Relaxed structures: RuNi

Films of RuNi with (11-20) faces were cut to different thicknesses. Each has the bulk's composition, and bare surfaces. Indices refer to the conventional cell of the ordered crystal (R-3m). On the cubic axes of the simpler crystal in which Ni and Ru aren't told apart, (11-20) is of the type {110}. The in-plane lattice was held at the bulk's, and all atoms relaxed.

The (11-20) surface of RuNi (R-3m), 5.2 Å film, relaxed in r2SCAN (VASP):
8
Lattice="4.4282 -0.0025 0 -1.5255 4.2391 0 0 0 16.8797" pbc="T T F"
Ru -0.763 2.12 6.644
Ni 2.214 -0.001 6.656
Ru 0 0 7.702
Ni 1.451 2.118 7.712
Ni 2.214 -0.001 9.168
Ru -0.763 2.12 9.178
Ru 0 0 10.236
Ni 1.451 2.118 10.224

The (11-20) surface of RuNi (R-3m), 5.2 Å film, relaxed in PBEsol (VASP):
8
Lattice="4.4103 -0.0003 0 -1.5172 4.2161 0 0 0 16.8797" pbc="T T F"
Ru -0.759 2.108 6.648
Ni 2.205 0 6.665
Ru 0 0 7.714
Ni 1.447 2.108 7.712
Ni 2.205 0 9.167
Ru -0.759 2.108 9.166
Ru 0 0 10.232
Ni 1.447 2.108 10.215

The (11-20) surface of RuNi (R-3m), 6.5 Å film, relaxed in r2SCAN (VASP):
10
Lattice="4.4282 -0.0025 0 -1.5255 4.2391 0 0 0 18.173" pbc="T T F"
Ru -0.763 2.12 6.606
Ni 2.214 -0.001 6.658
Ru 0 0 7.711
Ni 1.451 2.118 7.773
Ni 2.214 -0.001 9.086
Ru -0.763 2.12 9.086
Ni 1.451 2.118 10.4
Ru 0 0 10.462
Ni 2.214 -0.001 11.515
Ru -0.763 2.12 11.567

The (11-20) surface of RuNi (R-3m), 6.5 Å film, relaxed in PBEsol (VASP):
10
Lattice="4.4103 -0.0003 0 -1.5172 4.2161 0 0 0 18.173" pbc="T T F"
Ru -0.759 2.108 6.616
Ni 2.205 0 6.668
Ru 0 0 7.729
Ni 1.447 2.108 7.776
Ni 2.205 0 9.086
Ru -0.759 2.108 9.086
Ru 0 0 10.444
Ni 1.447 2.108 10.397
Ni 2.205 0 11.505
Ru -0.759 2.108 11.557

The (11-20) surface of RuNi (R-3m), 7.8 Å film, relaxed in r2SCAN (VASP):
12
Lattice="4.4282 -0.0025 0 -1.5255 4.2391 0 0 0 19.4662" pbc="T T F"
Ni 2.214 -0.001 6.629
Ru -0.763 2.12 6.632
Ru 0 0 7.668
Ni 1.451 2.118 7.787
Ni 2.214 -0.001 9.078
Ru -0.763 2.12 9.141
Ru 0 0 10.326
Ni 1.451 2.118 10.388
Ni 2.214 -0.001 11.679
Ru -0.763 2.12 11.798
Ru 0 0 12.834
Ni 1.451 2.118 12.837

The (11-20) surface of RuNi (R-3m), 7.8 Å film, relaxed in PBEsol (VASP):
12
Lattice="4.4103 -0.0003 0 -1.5172 4.2161 0 0 0 19.4662" pbc="T T F"
Ru -0.759 2.108 6.644
Ni 2.205 0 6.652
Ru 0 0 7.696
Ni 1.447 2.108 7.788
Ni 2.205 0 9.087
Ru -0.759 2.108 9.137
Ru 0 0 10.329
Ni 1.447 2.108 10.38
Ni 2.205 0 11.678
Ru -0.759 2.108 11.77
Ru 0 0 12.822
Ni 1.447 2.108 12.814

The (11-20) surface of RuNi (R-3m), 9.1 Å film, relaxed in r2SCAN (VASP):
14
Lattice="4.4282 -0.0025 0 -1.5255 4.2391 0 0 0 20.7595" pbc="T T F"
Ru -0.763 2.12 6.582
Ni 2.214 -0.001 6.663
Ru 0 0 7.698
Ni 1.451 2.118 7.779
Ni 2.214 -0.001 9.116
Ru -0.763 2.12 9.074
Ru 0 0 10.38
Ni 1.451 2.118 10.38
Ni 2.214 -0.001 11.643
Ru -0.763 2.12 11.686
Ni 1.451 2.118 12.981
Ru 0 0 13.062
Ni 2.214 -0.001 14.096
Ru -0.763 2.12 14.177

The (11-20) surface of RuNi (R-3m), 9.1 Å film, relaxed in PBEsol (VASP):
14
Lattice="4.4103 -0.0003 0 -1.5172 4.2161 0 0 0 20.7595" pbc="T T F"
Ru -0.759 2.108 6.6
Ni 2.205 0 6.68
Ru 0 0 7.72
Ni 1.447 2.108 7.784
Ni 2.205 0 9.123
Ru -0.759 2.108 9.082
Ru 0 0 10.38
Ni 1.447 2.108 10.38
Ni 2.205 0 11.636
Ru -0.759 2.108 11.677
Ru 0 0 13.039
Ni 1.447 2.108 12.976
Ni 2.205 0 14.08
Ru -0.759 2.108 14.16
